IrNi3Cu6Al2 (P3m1)

The starting structure is that of Cu3Al (Fm-3m), with 1/3 of the Al replaced by Ir and 1/3 of the Cu replaced by Ni in one ordered arrangement.

Method
The geometry is from r2SCAN (our DFT code, 500 eV cutoff) under symmetry constraints. Single-point runs followed with the hybrid HSE06 (our DFT code). Values from PBEsol (our DFT code) and the machine-learned potential PET-OMat-S follow a separate relaxation.

Computing times, on virtual CPUs of a shared AMD EPYC server
Method | k-points | One run
r2SCAN (our DFT code) | 9×9×3 | 82 s on 1 CPU
r2SCAN (VASP) | 9×9×3 | not given
PBEsol (our DFT code) | 9×9×3 | 46 s on 1 CPU
r2SCAN+rVV10 (our DFT code) | 9×9×3 | 50 s on 1 CPU
HSE06 (our DFT code) | 9×9×3 | 81 s on 8 CPUs
PET-OMat-S | n/a | under 1 s on 1 CPU
One run is the wall time to compute the 12-atom cell from scratch, at fixed geometry with those k-points, plus any analysis of its bands, orbitals and charges, which differs between methods.

A machine-learned potential finds that this structure, once disturbed, distorts and gains at least 39 meV per atom. The properties listed below are for a state with no moment on Ni. HSE06 tends to make a metal's bands too wide and its moments too large, so a GGA is often nearer to measurement. The density of states is a broadened average over interpolated bands, and can be 20% or more from the value at the Fermi level itself.

Properties
Property | Method and value
Formation energy (eV/atom) | r2SCAN gives −0.120, PBEsol gives −0.124, PET-OMat-S gives −0.116
Volume per atom (Å³) | r2SCAN gives 11.78, PBEsol gives 11.70, PET-OMat-S gives 12.11
Density of states within 0.4 eV of E_F (states/eV per atom) | r2SCAN gives 0.49, HSE06 gives 0.29, PBEsol gives 0.53

It has no band gap in r2SCAN, and the states at the Fermi level are mainly Ni d and Ir d. It has none in HSE06 either.

Stability
At 0 K, PET-OMat-S finds almost no stiffness against one strain.

Structure
The crystal is trigonal (P3m1). Its primitive cell in POSCAR format:
IrNi3Cu6Al2
1.0
4.0532 0 0
-2.0266 3.5102 0
0 0 9.9388
Al Ni Cu Ir
2 3 6 1
Direct
0 0 0.0052
0.3333 0.6667 0.338
0 0 0.5057
0.3333 0.6667 0.5798
0.3333 0.6667 0.0871
0.3333 0.6667 0.8319
0.6667 0.3333 0.9153
0 0 0.7569
0.6667 0.3333 0.408
0.6667 0.3333 0.1628
0 0 0.252
0.6667 0.3333 0.6572